Relaxed structures: AlBN2

Biaxial strain was applied to AlBN2 in the (100) plane. Positive strain is tensile. Indices refer to the conventional cell of the ordered crystal (Pm). The atoms and the rest of the lattice relaxed, so that the only stress is the imposed one.

AlBN2 (Pm), +1.2% biaxial strain in the (100) plane, relaxed in r2SCAN+rVV10 (VASP):
{"group": "Pm", "cell": {"a": 3.124, "b": 2.816, "c": 4.477, "beta": 103.34}, "sites": [["Al", "1a", 0.1238, 0, 0.9514], ["B", "1b", 0.4405, 0.5, 0.5009], ["N", "1a", 0.5436, 0, 0.6841], ["N", "1b", 0.2219, 0.5, 0.1987]]}

AlBN2 (Pm), +1.2% biaxial strain in the (100) plane, relaxed in rev-vdW-DF2 (VASP):
{"group": "Pm", "cell": {"a": 3.138, "b": 2.828, "c": 4.495, "beta": 103.18}, "sites": [["Al", "1a", 0.1224, 0, 0.9513], ["B", "1b", 0.4414, 0.5, 0.5012], ["N", "1a", 0.5435, 0, 0.6831], ["N", "1b", 0.2224, 0.5, 0.1996]]}

AlBN2 (Pm), +2.4% biaxial strain in the (100) plane, relaxed in r2SCAN+rVV10 (VASP):
{"group": "Pm", "cell": {"a": 3.127, "b": 2.849, "c": 4.531, "beta": 105.2}, "sites": [["Al", "1a", 0.1293, 0, 0.9518], ["B", "1b", 0.4334, 0.5, 0.5019], ["N", "1a", 0.5342, 0, 0.686], ["N", "1b", 0.2328, 0.5, 0.1954]]}

AlBN2 (Pm), +2.4% biaxial strain in the (100) plane, relaxed in rev-vdW-DF2 (VASP):
{"group": "Pm", "cell": {"a": 3.141, "b": 2.862, "c": 4.549, "beta": 105.04}, "sites": [["Al", "1a", 0.1281, 0, 0.9516], ["B", "1b", 0.4343, 0.5, 0.5023], ["N", "1a", 0.5342, 0, 0.685], ["N", "1b", 0.2332, 0.5, 0.1963]]}

AlBN2 (Pm), +3.6% biaxial strain in the (100) plane, relaxed in r2SCAN+rVV10 (VASP):
{"group": "Pm", "cell": {"a": 3.131, "b": 2.882, "c": 4.587, "beta": 107.46}, "sites": [["Al", "1a", 0.1357, 0, 0.9521], ["B", "1b", 0.4253, 0.5, 0.5027], ["N", "1a", 0.5224, 0, 0.6877], ["N", "1b", 0.2464, 0.5, 0.1926]]}

AlBN2 (Pm), +3.6% biaxial strain in the (100) plane, relaxed in rev-vdW-DF2 (VASP):
{"group": "Pm", "cell": {"a": 3.144, "b": 2.895, "c": 4.604, "beta": 107.26}, "sites": [["Al", "1a", 0.1347, 0, 0.9519], ["B", "1b", 0.4262, 0.5, 0.5031], ["N", "1a", 0.5228, 0, 0.6867], ["N", "1b", 0.246, 0.5, 0.1934]]}

AlBN2 (Pm), +3.6% biaxial strain in the (100) plane, other dimensions held, relaxed in r2SCAN+rVV10 (VASP):
{"group": "Pm", "cell": {"a": 3.127, "b": 2.882, "c": 4.583, "beta": 102.14}, "sites": [["Al", "1a", 0.1218, 0, 0.9563], ["B", "1b", 0.4376, 0.5, 0.4973], ["N", "1a", 0.54, 0, 0.6823], ["N", "1b", 0.2303, 0.5, 0.1993]]}

AlBN2 (Pm), +3.6% biaxial strain in the (100) plane, other dimensions held, relaxed in rev-vdW-DF2 (VASP):
{"group": "Pm", "cell": {"a": 3.141, "b": 2.895, "c": 4.601, "beta": 101.95}, "sites": [["Al", "1a", 0.1205, 0, 0.9561], ["B", "1b", 0.4386, 0.5, 0.4976], ["N", "1a", 0.5399, 0, 0.6812], ["N", "1b", 0.2308, 0.5, 0.2002]]}
